Relaxed structures: BeHgS2

A uniaxial stress strained BeHgS2 along [001]. Positive strain is tensile. Indices refer to the conventional cell of the ordered crystal (P-4m2). The atoms and the rest of the lattice relaxed, so that the only stress is the imposed one.

BeHgS2 (P-4m2), -0.75% uniaxial strain along [001], relaxed in r2SCAN (VASP):
{"group": "P-4m2", "cell": {"a": 3.723, "c": 5.637}, "sites": [["Be", "1c", 0.5, 0.5, 0.5], ["Hg", "1a", 0, 0, 0], ["S", "2g", 0, 0.5, 0.3066]]}

BeHgS2 (P-4m2), -0.75% uniaxial strain along [001], relaxed in PBEsol (Quantum ESPRESSO):
{"group": "P-4m2", "cell": {"a": 3.696, "c": 5.575}, "sites": [["Be", "1c", 0.5, 0.5, 0.5], ["Hg", "1a", 0, 0, 0], ["S", "2g", 0, 0.5, 0.3068]]}

BeHgS2 (P-4m2), -0.75% uniaxial strain along [001], relaxed in LDA (GPAW):
{"group": "P-4m2", "cell": {"a": 3.668, "c": 5.529}, "sites": [["Be", "1c", 0.5, 0.5, 0.5], ["Hg", "1a", 0, 0, 0], ["S", "2g", 0, 0.5, 0.3064]]}

BeHgS2 (P-4m2), -0.75% uniaxial strain along [001], relaxed in vdW-DF3-opt2 (Quantum ESPRESSO):
{"group": "P-4m2", "cell": {"a": 3.705, "c": 5.652}, "sites": [["Be", "1c", 0.5, 0.5, 0.5], ["Hg", "1a", 0, 0, 0], ["S", "2g", 0, 0.5, 0.3079]]}

BeHgS2 (P-4m2), -1.5% uniaxial strain along [001], relaxed in r2SCAN (VASP):
{"group": "P-4m2", "cell": {"a": 3.734, "c": 5.595}, "sites": [["Be", "1c", 0.5, 0.5, 0.5], ["Hg", "1a", 0, 0, 0], ["S", "2g", 0, 0.5, 0.3069]]}

BeHgS2 (P-4m2), -1.5% uniaxial strain along [001], relaxed in PBEsol (Quantum ESPRESSO):
{"group": "P-4m2", "cell": {"a": 3.708, "c": 5.533}, "sites": [["Be", "1c", 0.5, 0.5, 0.5], ["Hg", "1a", 0, 0, 0], ["S", "2g", 0, 0.5, 0.3071]]}

BeHgS2 (P-4m2), -1.5% uniaxial strain along [001], relaxed in LDA (GPAW):
{"group": "P-4m2", "cell": {"a": 3.68, "c": 5.487}, "sites": [["Be", "1c", 0.5, 0.5, 0.5], ["Hg", "1a", 0, 0, 0], ["S", "2g", 0, 0.5, 0.3067]]}

BeHgS2 (P-4m2), -1.5% uniaxial strain along [001], relaxed in vdW-DF3-opt2 (Quantum ESPRESSO):
{"group": "P-4m2", "cell": {"a": 3.717, "c": 5.609}, "sites": [["Be", "1c", 0.5, 0.5, 0.5], ["Hg", "1a", 0, 0, 0], ["S", "2g", 0, 0.5, 0.3081]]}

BeHgS2 (P-4m2), -2.25% uniaxial strain along [001], relaxed in r2SCAN (VASP):
{"group": "P-4m2", "cell": {"a": 3.746, "c": 5.552}, "sites": [["Be", "1c", 0.5, 0.5, 0.5], ["Hg", "1a", 0, 0, 0], ["S", "2g", 0, 0.5, 0.3071]]}

BeHgS2 (P-4m2), -2.25% uniaxial strain along [001], relaxed in PBEsol (Quantum ESPRESSO):
{"group": "P-4m2", "cell": {"a": 3.719, "c": 5.491}, "sites": [["Be", "1c", 0.5, 0.5, 0.5], ["Hg", "1a", 0, 0, 0], ["S", "2g", 0, 0.5, 0.3074]]}

BeHgS2 (P-4m2), -2.25% uniaxial strain along [001], relaxed in LDA (GPAW):
{"group": "P-4m2", "cell": {"a": 3.692, "c": 5.445}, "sites": [["Be", "1c", 0.5, 0.5, 0.5], ["Hg", "1a", 0, 0, 0], ["S", "2g", 0, 0.5, 0.307]]}

BeHgS2 (P-4m2), -2.25% uniaxial strain along [001], relaxed in vdW-DF3-opt2 (Quantum ESPRESSO):
{"group": "P-4m2", "cell": {"a": 3.729, "c": 5.566}, "sites": [["Be", "1c", 0.5, 0.5, 0.5], ["Hg", "1a", 0, 0, 0], ["S", "2g", 0, 0.5, 0.3084]]}

BeHgS2 (P-4m2), -2.25% uniaxial strain along [001], other dimensions held, relaxed in r2SCAN (VASP):
{"group": "P-4m2", "cell": {"a": 3.711, "c": 5.552}, "sites": [["Be", "1c", 0.5, 0.5, 0.5], ["Hg", "1a", 0, 0, 0], ["S", "2g", 0, 0.5, 0.3074]]}

BeHgS2 (P-4m2), -2.25% uniaxial strain along [001], other dimensions held, relaxed in PBEsol (Quantum ESPRESSO):
{"group": "P-4m2", "cell": {"a": 3.684, "c": 5.491}, "sites": [["Be", "1c", 0.5, 0.5, 0.5], ["Hg", "1a", 0, 0, 0], ["S", "2g", 0, 0.5, 0.3077]]}

BeHgS2 (P-4m2), -2.25% uniaxial strain along [001], other dimensions held, relaxed in LDA (GPAW):
{"group": "P-4m2", "cell": {"a": 3.656, "c": 5.445}, "sites": [["Be", "1c", 0.5, 0.5, 0.5], ["Hg", "1a", 0, 0, 0], ["S", "2g", 0, 0.5, 0.3074]]}

BeHgS2 (P-4m2), -2.25% uniaxial strain along [001], other dimensions held, relaxed in vdW-DF3-opt2 (Quantum ESPRESSO):
{"group": "P-4m2", "cell": {"a": 3.694, "c": 5.566}, "sites": [["Be", "1c", 0.5, 0.5, 0.5], ["Hg", "1a", 0, 0, 0], ["S", "2g", 0, 0.5, 0.3086]]}
